GaScPN (I-4m2)

This crystal was modelled from GaAlN2 (P4/mmm; itself made from AlN by substitution) by replacing Al by Sc, then replacing 50% of the N by P in an ordered pattern.

How was it computed?
VASP relaxed the cell in PBE, with PBE PAW potentials (N, P, Sc_sv, Ga_d), a 520 eV cutoff, Gaussian smearing of 0.1 eV. A copy was also relaxed with the machine-learned potential MACE-MPA-0.

Computing times, on virtual CPUs of a shared server
Method | k-points | One run
PBE (VASP) | 9×9×9 | 4.1 min on 2 CPUs
MACE-MPA-0 | n/a | under 1 s on 1 CPU
One run is the wall time to compute the 8-atom cell from scratch, at fixed geometry with those k-points, plus any analysis of its bands, orbitals and charges, which differs between methods.

A machine-learned potential finds that this structure, once disturbed, distorts and gains at least 129 meV per atom. The density of states is a broadened average over interpolated bands, and can be 20% or more from the value at the Fermi level itself. The orbitals' densities at the program's own Fermi level add up to more than the PBE density of states. Two such values in three are over 10% too low, and some by half. The formation energy's elemental references include orthorhombic P. A review of the runs doubts the density of states, as the average over energy may be far from the value at the Fermi level itself, and can even change the other way.

Where are the atoms?
The crystal is tetragonal, I-4m2 (No. 119), with a = 4.963 Å, c = 9.677 Å. Its sites are P 2a (0, 0, 0), 2d (1/2, 0, 1/4); N 2b (0, 0, 1/2), 2c (0, 1/2, 1/4); Sc 4e (0, 0, 0.285); Ga 4f (0, 1/2, 0.038).

What does the calculation predict?
Property | PBE | MACE-MPA-0
Formation energy (eV/atom) | −0.572 | −0.640
Volume per atom (Å³) | 14.90 | 14.65
Density of states within 0.4 eV of E_F (states/eV per atom) | 0.21 | n/a

It has no band gap in PBE.

What is known of its stability?
At 0 K, MACE-MPA-0 finds it unstable, with imaginary vibration at the zone centre (down to 230i cm⁻¹).